Crystal record: Mg8Rh3Au (C2/m)

Mg8Rh3Au was built from Mg2Rh (I4/mmm) by replacing 25% of the Rh by Au in an ordered pattern.

The geometry is from r2SCAN (VASP, 450 eV cutoff) under symmetry constraints. Values from PBEsol (VASP) and the machine-learned potential PET-MAD-S 1.6 follow a separate relaxation.

Computing times, on virtual CPUs of a shared Intel Xeon server
Method | k-points | One run
r2SCAN (VASP) | 7×6×6 | 5.9 min on 2 CPUs
PBEsol (VASP) | 7×6×6 | 4.5 min on 1 CPU
PET-MAD-S 1.6 | n/a | under 1 s on 1 CPU
One run is the wall time to compute the 12-atom cell from scratch, at fixed geometry with those k-points, plus any analysis of its bands, orbitals and charges, which differs between methods.

The density of states is a broadened average over interpolated bands, and can be 20% or more from the value at the Fermi level itself.

Property | r2SCAN | PBEsol | PET-MAD-S 1.6
Formation energy (eV/atom) | −0.439 | −0.381 | −0.434
Volume per atom (Å³) | 17.32 | 17.27 | 17.06
Bulk modulus (GPa) | n/a | n/a | 77
Density of states within 0.4 eV of E_F (states/eV per atom) | 0.33 | 0.36 | n/a

It has no band gap in r2SCAN.

At 0 K, PET-MAD-S 1.6 finds no imaginary vibration in a supercell of 24 atoms. Its r2SCAN energy of mixing from Mg2Rh and Mg2Au in the I4/mmm structure is +7 meV/atom.

data_Mg8Rh3Au
_symmetry_space_group_name_H-M 'C2/m'
_symmetry_Int_Tables_number 12
_cell_length_a 9.016
_cell_length_b 9.011
_cell_length_c 5.588
_cell_angle_alpha 90
_cell_angle_beta 113.72
_cell_angle_gamma 90
loop_
_atom_site_label
_atom_site_fract_x
_atom_site_fract_y
_atom_site_fract_z
Mg1 0.1842 0 0.7131
Mg2 0.0727 0.2557 0.291
Mg3 0.3276 0 0.2877
Au1 0 0 0
Rh1 0.25 0.25 0
Rh2 0 0.5 0